Computed properties of Ba2LuFeO6 (Fm-3m)

This crystal was derived from Ba2ScFeO6 (Fm-3m) by replacing Sc by Lu.

HSE06: hybrid DFT (our DFT code), gave the structure
r2SCAN: meta-GGA DFT (our DFT code), relaxed for itself

Computing times, on virtual CPUs of a shared AMD EPYC server
Method | k-points | One run
HSE06 (our DFT code) | 5×5×5 | 59 s on 4 CPUs
r2SCAN (our DFT code) | 5×5×5 | 55 s on 1 CPU
LAK (VASP) | 5×5×5 | not given
r2SCAN-L (VASP) | 5×5×5 | not given
LC-ωPBE (our DFT code) | 3×3×3 | 86 s on 1 CPU
One run is the wall time to compute the 10-atom cell from scratch, at fixed geometry with those k-points, plus any analysis of its bands, orbitals and charges, which differs between methods. Semilocal runs correct the energies, forces and stresses of LC-ωPBE (our DFT code) for a coarse k-mesh, and a single run's time leaves them out.

Bulk Ba2LuFeO6 was computed with parallel spins. At its relaxed geometry under PBEsol, the lower of two antiparallel starts ends about 25 meV per magnetic atom lower, so the moment, gap and stability given are not the ground state's. That test may not hold for HSE06, which finds much larger moments.

The crystal is cubic (Fm-3m). Its primitive cell in POSCAR format:
Ba2LuFeO6
1.0
0 4.0567 4.0567
4.0567 0 4.0567
4.0567 4.0567 0
O Lu Fe Ba
6 1 1 2
Direct
0.7701 0.2299 0.2299
0.2299 0.7701 0.7701
0.2299 0.7701 0.2299
0.7701 0.2299 0.7701
0.2299 0.2299 0.7701
0.7701 0.7701 0.2299
0.5 0.5 0.5
0 0 0
0.25 0.25 0.25
0.75 0.75 0.75

Method | Band gap (eV) | Formation energy (eV/atom) | Spin moment per atom (μB) | Volume per atom (Å³)
HSE06 | 1.83 | −2.470 | 0.30 | 13.35
r2SCAN | 0.90 | −2.745 | 0.30 | 13.37

In VASP, PBEsol gives a band gap of 0.26 eV (while in our DFT code it gives 0.35 eV). LC-ωPBE typically makes a semiconductor's gap 4.5 eV too wide. The hybrid LC-ωPBE in our DFT code disagrees on the band gap, giving 7.30 eV. AM05 in the program VASP disagrees on the band gap, giving 0.24 eV. PBEsol+DMFT in the program w2dynamics has no result, as its Monte Carlo chains stayed in different states.

At 0 K, HSE06 finds no imaginary vibration at the zone centre, though the machine-learned potential SevenNet-0 finds it unstable against strain.